Relaxed structures: KScO2

The amount of Hf in KScO2 was varied, by putting it in place of one Sc atom in cells of 28 and 16 atoms. In each cell the atoms and the lattice relaxed.

KScO2 (R-3m), relaxed in PBEsol (Quantum ESPRESSO):
{"group": "R-3m", "cell": {"a": 3.197, "c": 18.158}, "sites": [["K", "3a", 0, 0, 0], ["O", "6c", 0, 0, 0.2263], ["Sc", "3b", 0, 0, 0.5]]}

Hf substituting for Sc in KScO2 (R-3m), 14.3% Hf, relaxed in PBEsol (Quantum ESPRESSO):
{"group": "R-3", "cell": {"a": 8.477, "c": 18.183}, "sites": [["Hf", "3a", 0, 0, 0], ["K", "3b", 0, 0, 0.5], ["K", "18f", 0.0469, 0.8069, 0.1677], ["O", "6c", 0, 0, 0.2731], ["O", "18f", 0.0463, 0.8136, 0.94], ["O", "18f", 0.0478, 0.8097, 0.3929], ["Sc", "18f", 0.0445, 0.8103, 0.6666]]}

Hf substituting for Sc in KScO2 (R-3m), 14.3% Hf, relaxed in PBE (CP2K):
{"group": "R-3", "cell": {"a": 8.591, "c": 18.454}, "sites": [["Hf", "3a", 0, 0, 0], ["K", "3b", 0, 0, 0.5], ["K", "18f", 0.0463, 0.8067, 0.1676], ["O", "6c", 0, 0, 0.2735], ["O", "18f", 0.0456, 0.8156, 0.9408], ["O", "18f", 0.0482, 0.8101, 0.3924], ["Sc", "18f", 0.0446, 0.8102, 0.6665]]}

Hf substituting for Sc in KScO2 (R-3m), 25% Hf, relaxed in PBEsol (Quantum ESPRESSO):
{"group": "R-3m", "cell": {"a": 6.412, "c": 18.211}, "sites": [["Hf", "3a", 0, 0, 0], ["K", "3b", 0, 0, 0.5], ["K", "9d", 0, 0.5, 0.5], ["O", "6c", 0, 0, 0.274], ["O", "18h", 0.0065, 0.5033, 0.727], ["Sc", "9e", 0, 0.5, 0]]}

Hf substituting for Sc in KScO2 (R-3m), 25% Hf, relaxed in PBE (CP2K):
{"group": "R-3m", "cell": {"a": 6.493, "c": 18.482}, "sites": [["Hf", "3a", 0, 0, 0], ["K", "3b", 0, 0, 0.5], ["K", "9d", 0, 0.5, 0.5], ["O", "6c", 0, 0, 0.2748], ["O", "18h", 0.0099, 0.505, 0.7262], ["Sc", "9e", 0, 0.5, 0]]}
